Relaxed structures: TaRuRh2

One point defect at a time was put into TaRuRh2: Ru-on-Ta antisite; Rh-on-Ta antisite; H interstitial. The perfect cell has 32 atoms. Its lattice was held, and the atoms relaxed.

A neutral Ru-on-Ta antisite in TaRuRh2 (P4/mmm), 32-atom cell, relaxed in r2SCAN:
{"group": "I4/mmm", "cell": {"a": 10.885, "c": 7.799}, "sites": [["Rh", "16k", 0.1251, 0.3749, 0.25], ["Rh", "16m", 0.1234, 0.1234, 0.2463], ["Ru", "2a", 0, 0, 0], ["Ru", "8i", 0, 0.2461, 0], ["Ru", "8j", 0, 0.2491, 0.5], ["Ta", "2b", 0, 0, 0.5], ["Ta", "4c", 0, 0.5, 0], ["Ta", "8h", 0.2484, 0.2484, 0.5]]}

A neutral Ru-on-Ta antisite in TaRuRh2 (P4/mmm), 32-atom cell, relaxed in PBEsol:
{"group": "I4/mmm", "cell": {"a": 10.845, "c": 7.748}, "sites": [["Rh", "16k", 0.1251, 0.3749, 0.25], ["Rh", "16m", 0.1234, 0.1234, 0.2462], ["Ru", "2a", 0, 0, 0], ["Ru", "8i", 0, 0.2461, 0], ["Ru", "8j", 0, 0.2492, 0.5], ["Ta", "2b", 0, 0, 0.5], ["Ta", "4c", 0, 0.5, 0], ["Ta", "8h", 0.2485, 0.2485, 0.5]]}

A neutral Rh-on-Ta antisite in TaRuRh2 (P4/mmm), 32-atom cell, relaxed in r2SCAN:
{"group": "I4/mmm", "cell": {"a": 10.885, "c": 7.799}, "sites": [["Rh", "2a", 0, 0, 0], ["Rh", "16k", 0.1248, 0.3752, 0.25], ["Rh", "16m", 0.124, 0.124, 0.2477], ["Ru", "8i", 0, 0.2472, 0], ["Ru", "8j", 0, 0.2495, 0.5], ["Ta", "2b", 0, 0, 0.5], ["Ta", "4c", 0, 0.5, 0], ["Ta", "8h", 0.248, 0.248, 0.5]]}

A neutral Rh-on-Ta antisite in TaRuRh2 (P4/mmm), 32-atom cell, relaxed in PBEsol:
{"group": "I4/mmm", "cell": {"a": 10.845, "c": 7.748}, "sites": [["Rh", "2a", 0, 0, 0], ["Rh", "16k", 0.1248, 0.3752, 0.25], ["Rh", "16m", 0.1239, 0.1239, 0.2476], ["Ru", "8i", 0, 0.2471, 0], ["Ru", "8j", 0, 0.2494, 0.5], ["Ta", "2b", 0, 0, 0.5], ["Ta", "4c", 0, 0.5, 0], ["Ta", "8h", 0.2483, 0.2483, 0.5]]}

A neutral H interstitial in TaRuRh2 (P4/mmm), 32-atom cell, relaxed in r2SCAN:
{"group": "I4/mmm", "cell": {"a": 10.885, "c": 7.799}, "sites": [["H", "2a", 0, 0, 0], ["Rh", "8h", 0.1251, 0.1251, 0.5], ["Rh", "8h", 0.1263, 0.1263, 0], ["Rh", "16l", 0.1249, 0.3748, 0], ["Ru", "4d", 0, 0.5, 0.25], ["Ru", "4e", 0, 0, 0.2525], ["Ru", "8f", 0.25, 0.25, 0.25], ["Ta", "16n", 0, 0.2512, 0.2515]]}

A neutral H interstitial in TaRuRh2 (P4/mmm), 32-atom cell, relaxed in PBEsol:
{"group": "I4/mmm", "cell": {"a": 10.845, "c": 7.748}, "sites": [["H", "2a", 0, 0, 0], ["Rh", "8h", 0.1252, 0.1252, 0.5], ["Rh", "8h", 0.1264, 0.1264, 0], ["Rh", "16l", 0.1249, 0.3748, 0], ["Ru", "4d", 0, 0.5, 0.25], ["Ru", "4e", 0, 0, 0.2529], ["Ru", "8f", 0.25, 0.25, 0.25], ["Ta", "16n", 0, 0.251, 0.2514]]}
